Relaxed structures: AlBN2

A uniaxial stress strained AlBN2 along [0001]. Positive strain is tensile. Indices refer to the conventional cell of the ordered crystal (R3m). On the cubic axes of the simpler crystal in which B and Al aren't told apart, [0001] is of the type <111>. The atoms and the rest of the lattice relaxed, so that the only stress is the imposed one.

AlBN2 (R3m), -1.5% uniaxial strain along [0001], relaxed in r2SCAN (VASP):
{"group": "R3m", "cell": {"a": 2.854, "c": 27.479}, "sites": [["Al", "3a", 0, 0, 0.0042], ["Al", "3a", 0, 0, 0.2448], ["B", "3a", 0, 0, 0.4975], ["B", "3a", 0, 0, 0.7567], ["N", "3a", 0, 0, 0.0716], ["N", "3a", 0, 0, 0.3113], ["N", "3a", 0, 0, 0.5523], ["N", "3a", 0, 0, 0.8118]]}

AlBN2 (R3m), -1.5% uniaxial strain along [0001], relaxed in PBEsol (Quantum ESPRESSO):
{"group": "R3m", "cell": {"a": 2.851, "c": 27.572}, "sites": [["Al", "3a", 0, 0, 0.7553], ["Al", "3a", 0, 0, 0.9955], ["B", "3a", 0, 0, 0.2432], ["B", "3a", 0, 0, 0.5028], ["N", "3a", 0, 0, 0.1882], ["N", "3a", 0, 0, 0.4482], ["N", "3a", 0, 0, 0.6887], ["N", "3a", 0, 0, 0.928]]}

AlBN2 (R3m), -0.75% uniaxial strain along [0001], relaxed in r2SCAN (VASP):
{"group": "R3m", "cell": {"a": 2.851, "c": 27.688}, "sites": [["Al", "3a", 0, 0, 0.0042], ["Al", "3a", 0, 0, 0.2448], ["B", "3a", 0, 0, 0.4975], ["B", "3a", 0, 0, 0.7568], ["N", "3a", 0, 0, 0.0715], ["N", "3a", 0, 0, 0.3112], ["N", "3a", 0, 0, 0.5522], ["N", "3a", 0, 0, 0.8117]]}

AlBN2 (R3m), -0.75% uniaxial strain along [0001], relaxed in PBEsol (Quantum ESPRESSO):
{"group": "R3m", "cell": {"a": 2.847, "c": 27.782}, "sites": [["Al", "3a", 0, 0, 0.0046], ["Al", "3a", 0, 0, 0.2448], ["B", "3a", 0, 0, 0.4972], ["B", "3a", 0, 0, 0.7569], ["N", "3a", 0, 0, 0.072], ["N", "3a", 0, 0, 0.3111], ["N", "3a", 0, 0, 0.5516], ["N", "3a", 0, 0, 0.8117]]}

AlBN2 (R3m), +0.75% uniaxial strain along [0001], relaxed in r2SCAN (VASP):
{"group": "R3m", "cell": {"a": 2.845, "c": 28.106}, "sites": [["Al", "3a", 0, 0, 0.0044], ["Al", "3a", 0, 0, 0.2449], ["B", "3a", 0, 0, 0.4976], ["B", "3a", 0, 0, 0.757], ["N", "3a", 0, 0, 0.0715], ["N", "3a", 0, 0, 0.311], ["N", "3a", 0, 0, 0.5519], ["N", "3a", 0, 0, 0.8117]]}

AlBN2 (R3m), +0.75% uniaxial strain along [0001], relaxed in PBEsol (Quantum ESPRESSO):
{"group": "R3m", "cell": {"a": 2.84, "c": 28.202}, "sites": [["Al", "3a", 0, 0, 0.7551], ["Al", "3a", 0, 0, 0.9952], ["B", "3a", 0, 0, 0.2429], ["B", "3a", 0, 0, 0.5027], ["N", "3a", 0, 0, 0.1884], ["N", "3a", 0, 0, 0.4487], ["N", "3a", 0, 0, 0.6891], ["N", "3a", 0, 0, 0.928]]}

AlBN2 (R3m), +1.5% uniaxial strain along [0001], relaxed in r2SCAN (VASP):
{"group": "R3m", "cell": {"a": 2.842, "c": 28.316}, "sites": [["Al", "3a", 0, 0, 0.7551], ["Al", "3a", 0, 0, 0.9956], ["B", "3a", 0, 0, 0.2429], ["B", "3a", 0, 0, 0.5024], ["N", "3a", 0, 0, 0.1883], ["N", "3a", 0, 0, 0.4482], ["N", "3a", 0, 0, 0.6891], ["N", "3a", 0, 0, 0.9284]]}

AlBN2 (R3m), +1.5% uniaxial strain along [0001], relaxed in PBEsol (Quantum ESPRESSO):
{"group": "R3m", "cell": {"a": 2.837, "c": 28.411}, "sites": [["Al", "3a", 0, 0, 0.0048], ["Al", "3a", 0, 0, 0.2449], ["B", "3a", 0, 0, 0.4973], ["B", "3a", 0, 0, 0.7572], ["N", "3a", 0, 0, 0.0721], ["N", "3a", 0, 0, 0.3108], ["N", "3a", 0, 0, 0.5512], ["N", "3a", 0, 0, 0.8116]]}

AlBN2 (R3m), +1.5% uniaxial strain along [0001], other dimensions held, relaxed in r2SCAN (VASP):
{"group": "R3m", "cell": {"a": 2.848, "c": 28.316}, "sites": [["Al", "3a", 0, 0, 0.0044], ["Al", "3a", 0, 0, 0.2449], ["B", "3a", 0, 0, 0.4976], ["B", "3a", 0, 0, 0.7571], ["N", "3a", 0, 0, 0.0715], ["N", "3a", 0, 0, 0.3109], ["N", "3a", 0, 0, 0.5518], ["N", "3a", 0, 0, 0.8117]]}

AlBN2 (R3m), +1.5% uniaxial strain along [0001], other dimensions held, relaxed in PBEsol (Quantum ESPRESSO):
{"group": "R3m", "cell": {"a": 2.844, "c": 28.411}, "sites": [["Al", "3a", 0, 0, 0.0048], ["Al", "3a", 0, 0, 0.2448], ["B", "3a", 0, 0, 0.4973], ["B", "3a", 0, 0, 0.7572], ["N", "3a", 0, 0, 0.0721], ["N", "3a", 0, 0, 0.3108], ["N", "3a", 0, 0, 0.5512], ["N", "3a", 0, 0, 0.8116]]}
